Relaxed structures: CoGa

In CoGa, one Ga atom in 16 was replaced by Na or W. All runs used one cell of 32 atoms, in which the atoms and the lattice relaxed.

Na substituting for Ga in CoGa (Pm-3m), 1 in 16, relaxed in r2SCAN (VASP):
{"group": "Fm-3m", "cell": {"a": 11.412}, "sites": [["Co", "32f", 0.1241, 0.1241, 0.3759], ["Co", "32f", 0.1294, 0.1294, 0.1294], ["Ga", "4b", 0, 0, 0.5], ["Ga", "8c", 0.25, 0.25, 0.25], ["Ga", "24d", 0, 0.25, 0.25], ["Ga", "24e", 0, 0, 0.2461], ["Na", "4a", 0, 0, 0]]}

Na substituting for Ga in CoGa (Pm-3m), 1 in 16, relaxed in PBEsol (VASP):
{"group": "Fm-3m", "cell": {"a": 11.397}, "sites": [["Co", "32f", 0.124, 0.124, 0.376], ["Co", "32f", 0.1297, 0.1297, 0.1297], ["Ga", "4b", 0, 0, 0.5], ["Ga", "8c", 0.25, 0.25, 0.25], ["Ga", "24d", 0, 0.25, 0.25], ["Ga", "24e", 0, 0, 0.246], ["Na", "4a", 0, 0, 0]]}

W substituting for Ga in CoGa (Pm-3m), 1 in 16, spin-polarized, relaxed in r2SCAN (VASP):
{"group": "Fm-3m", "cell": {"a": 11.458}, "sites": [["Co", "32f", 0.1243, 0.1243, 0.1243], ["Co", "32f", 0.1261, 0.1261, 0.3739], ["Ga", "4b", 0, 0, 0.5], ["Ga", "8c", 0.25, 0.25, 0.25], ["Ga", "24d", 0, 0.25, 0.25], ["Ga", "24e", 0, 0, 0.2515], ["W", "4a", 0, 0, 0]]}

W substituting for Ga in CoGa (Pm-3m), 1 in 16, spin-polarized, relaxed in PBEsol (VASP):
{"group": "Fm-3m", "cell": {"a": 11.406}, "sites": [["Co", "32f", 0.1247, 0.1247, 0.1247], ["Co", "32f", 0.1255, 0.1255, 0.3745], ["Ga", "4b", 0, 0, 0.5], ["Ga", "8c", 0.25, 0.25, 0.25], ["Ga", "24d", 0, 0.25, 0.25], ["Ga", "24e", 0, 0, 0.2509], ["W", "4a", 0, 0, 0]]}
